Relaxed structures: TiW8

Films of TiW8 with (110) faces were cut to different thicknesses. Each has the bulk's composition, and bare surfaces. The in-plane lattice was held at the bulk's, and all atoms relaxed.

The (110) surface of TiW8 (I4/mmm), 6.7 Å film, relaxed in r2SCAN (VASP):
9
Lattice="6.9111 -0.0014 0 -0.7244 3.0816 0 0 0 17.4897" pbc="T T F"
W 0 0 6.522
W 4.394 1.033 6.568
W 1.792 2.047 6.568
W 2.196 0.516 8.745
Ti -0.362 1.541 8.745
W 3.991 2.564 8.745
W 4.394 1.033 10.922
W 1.792 2.047 10.922
W 0 0 10.967

The (110) surface of TiW8 (I4/mmm), 6.7 Å film, relaxed in PBEsol (Quantum ESPRESSO):
9
Lattice="6.8674 0 0 -0.7192 3.0596 0 0 0 17.4897" pbc="T T F"
W 0 0 6.541
W 4.364 1.026 6.581
W 1.784 2.034 6.581
W 2.178 0.512 8.745
Ti -0.36 1.53 8.745
W 3.97 2.548 8.745
W 0 0 10.948
W 4.364 1.026 10.909
W 1.784 2.034 10.909

The (110) surface of TiW8 (I4/mmm), 20.1 Å film, relaxed in r2SCAN (VASP):
27
Lattice="6.9111 -0.0014 0 -0.7244 3.0816 0 0 0 30.8719" pbc="T T F"
W 0 0 6.508
W 4.396 1.033 6.548
W 1.791 2.047 6.548
W 2.198 0.517 8.703
Ti -0.362 1.541 8.725
W 3.989 2.564 8.703
W 0 0 10.974
W 4.368 1.027 10.954
W 1.819 2.054 10.954
W 2.175 0.511 13.199
W -0.362 1.541 13.171
W 4.012 2.569 13.199
Ti 0 0 15.436
W 4.343 1.021 15.436
W 1.844 2.059 15.436
W 2.175 0.511 17.673
W -0.362 1.541 17.701
W 4.012 2.569 17.673
W 0 0 19.898
W 4.368 1.027 19.918
W 1.819 2.054 19.918
Ti -0.362 1.541 22.146
W 2.198 0.517 22.169
W 3.989 2.564 22.169
W 4.396 1.033 24.324
W 1.791 2.047 24.324
W 0 0 24.364

The (110) surface of TiW8 (I4/mmm), 20.1 Å film, relaxed in PBEsol (Quantum ESPRESSO):
27
Lattice="6.8674 0 0 -0.7192 3.0596 0 0 0 30.8719" pbc="T T F"
W 0 0 6.559
W 4.365 1.026 6.588
W 1.784 2.034 6.588
W 2.18 0.512 8.737
W 3.968 2.547 8.737
Ti -0.36 1.53 8.758
W 0 0 10.99
W 4.341 1.02 10.975
W 1.808 2.039 10.975
W 2.162 0.508 13.21
W -0.36 1.53 13.188
W 3.986 2.551 13.21
Ti 0 0 15.436
W 4.322 1.016 15.436
W 1.826 2.044 15.436
W 2.162 0.508 17.662
W -0.36 1.53 17.684
W 3.986 2.551 17.662
W 0 0 19.882
W 4.341 1.02 19.897
W 1.808 2.039 19.897
W 2.18 0.512 22.135
Ti -0.36 1.53 22.114
W 3.968 2.547 22.135
W 0 0 24.313
W 4.365 1.026 24.284
W 1.784 2.034 24.284
